Tetragonal Pb3ZrPtSe7 from first principles

Pb3ZrPtSe7 was derived from Pb3ZrPtO7 (I4mm; itself made from Ba3Zr2S7 by substitution) by replacing O by Se.

PBEsol: plane-wave DFT (VASP), gave the structure
r2SCAN: meta-GGA DFT (VASP), at the PBEsol geometry

Computing times, on virtual CPUs of a shared server
Method | k-points | One run
PBEsol (VASP) | 6×6×6 | 3.1 min on 6 CPUs
r2SCAN (VASP) | 6×6×6 | 4.7 min on 16 CPUs
One run is the wall time to compute the 12-atom cell from scratch, at fixed geometry with those k-points, plus any analysis of its bands, orbitals and charges, which differs between methods.

A machine-learned potential finds that this structure, once disturbed, distorts and gains at least 127 meV per atom. The density of states is a broadened average over interpolated bands, and can be 20% or more from the value at the Fermi level itself. The orbitals' densities at the program's own Fermi level add up to more than the PBEsol density of states. Two such values in three are over 10% too low, and some by half. A review of the runs doubts the density of states, as the average over energy may be centred away from the program's own Fermi level.

data_Pb3ZrPtSe7
_symmetry_space_group_name_H-M 'I4mm'
_symmetry_Int_Tables_number 107
_cell_length_a 4.982
_cell_length_b 4.982
_cell_length_c 25.948
_cell_angle_alpha 90
_cell_angle_beta 90
_cell_angle_gamma 90
loop_
_atom_site_label
_atom_site_fract_x
_atom_site_fract_y
_atom_site_fract_z
Se1 0 0.5 0.3854
Se2 0 0 0.5074
Se3 0 0 0.6988
Se4 0 0.5 0.0879
Se5 0 0 0.2959
Zr1 0 0 0.4123
Pt1 0 0 0.6051
Pb1 0 0 0.8172
Pb2 0 0 0.1925
Pb3 0 0 0.0242

Formation energy (eV/atom): PBEsol gives −0.408
Volume per atom (Å³): PBEsol gives 26.84
Density of states within 0.4 eV of E_F (states/eV per atom): PBEsol gives 0.34, r2SCAN gives 0.30

It has no band gap in PBEsol, and the states at the Fermi level are mainly Se p. Local-orbital PBE in the program CP2K disagrees on the volume per atom, giving 28.83 Å³. The machine-learned potential SevenNet-0 has no result, as it relaxes the crystal to another structure.